Crystal record: SnPBr (Cm)

This crystal was built from SnPI (Cm; itself made from SnS2 by substitution) by replacing I by Br.

Method
PBEsol: plane-wave DFT (our DFT code), gave the structure
PBE0@PBE: hybrid DFT (GPAW), at the PBEsol geometry
GLLB-SC: DFT with a model potential (GPAW), at the PBEsol geometry

Computing times, on virtual CPUs of a shared Intel Xeon (Granite Rapids) server
Method | k-points | One run
PBEsol (our DFT code) | 4×4×4 | not given
GLLB-SC (GPAW) | 4×4×4 | 3.2 min on 2 CPUs
PBE0@PBE (GPAW) | 3×3×2 | 4.4 min on 4 CPUs
One run is the wall time to compute the 12-atom cell from scratch, at fixed geometry with those k-points, plus any analysis of its bands, orbitals and charges, which differs between methods.

The formation energy's elemental references include the Br2 molecule and orthorhombic P.

Properties
Band gap (eV): PBEsol gives 0.31, PBE0@PBE gives 1.54, GLLB-SC gives 0.87
Formation energy (eV/atom): PBEsol gives −0.198
Volume per atom (Å³): PBEsol gives 27.57
Harmonic-mean electron mass (m_e): PBEsol gives 0.319, GLLB-SC gives 0.434

In PBEsol the gap is direct; the valence edge is mainly P p. The machine-learned potential PET-MAD-S 1.6 has no result, as it relaxes the crystal to another structure.

Structure
The crystal is monoclinic (Cm). Its primitive cell in extended XYZ format, in Å:
12
Lattice="3.7412 -4.5524 -5.2187 -3.7412 -4.5524 -5.2187 0 8.3602 -0.1282" pbc="T T T"
P 0 -2.139 -6.319
P -1.937 3.722 -4.172
P 0 5.818 -1.473
P 1.937 3.722 -4.172
Sn 0 -2.927 -3.934
Sn -1.895 -0.538 -6.835
Sn 0 2.045 -4.077
Sn 1.895 -0.538 -6.835
Br 0 1.699 -6.871
Br 1.812 0.082 -3.716
Br -1.812 0.082 -3.716
Br 0 1.968 -0.965